Crystal record: BaSrVSnO6 (P3m1)

This crystal was derived from Ba2MnSnO6 (P3m1; itself made from BaMnO3 by substitution) by replacing 50% of the Ba by Sr in an ordered pattern, then replacing Mn by V.

How was it computed?
PBE: plane-wave DFT (VASP), gave the structure
PBE+U: local-orbital DFT (SIESTA; U = 3.5 eV on Mn 3d, U = 3.5 eV on V 3d), relaxed for itself
MACE-MPA-0: machine-learned potential, relaxed for itself

Computing times, on virtual CPUs of a shared server
Method | k-points | One run
PBE (VASP) | 5×5×5 | not given
PBE+U (SIESTA) | 5×5×5 | 1.8 min on 4 CPUs
MACE-MPA-0 | n/a | under 1 s on 1 CPU
One run is the wall time to compute the 10-atom cell from scratch, at fixed geometry with those k-points, plus any analysis of its bands, orbitals and charges, which differs between methods.

A machine-learned potential finds that this structure, once disturbed, distorts and gains at least 53 meV per atom. The spins were started parallel, and another order may lie lower.

Where are the atoms?
The crystal is trigonal (P3m1). Its primitive cell in POSCAR format:
BaSrVSnO6
1.0
0 2.93 -5.0749
0 2.93 5.0749
5.272 0 0
O V Sn Sr Ba
6 1 1 1 1
Direct
0.1531 0.8469 0.7132
0.1531 0.3062 0.7132
0.6938 0.8469 0.7132
0.8476 0.1524 0.1752
0.8476 0.6951 0.1752
0.3049 0.1524 0.1752
0 0 0.9406
0 0 0.4462
0.6667 0.3333 0.8536
0.3333 0.6667 0.2868

What does the calculation predict?
Property | Method and value
Band gap (eV) | PBE gives 0.06, PBE+U gives 1.83
Formation energy (eV/atom) | PBE gives −2.249
Spin moment per atom (μB) | PBE gives 0.10, PBE+U gives 0.10
Volume per atom (Å³) | PBE gives 15.68, PBE+U gives 15.51, MACE-MPA-0 gives 15.62

The PBE gap is so narrow that the bands may be crossed or inverted.

What is known of its stability?
At 0 K, PBE finds it unstable, with imaginary vibration at the zone centre (down to 132i cm⁻¹).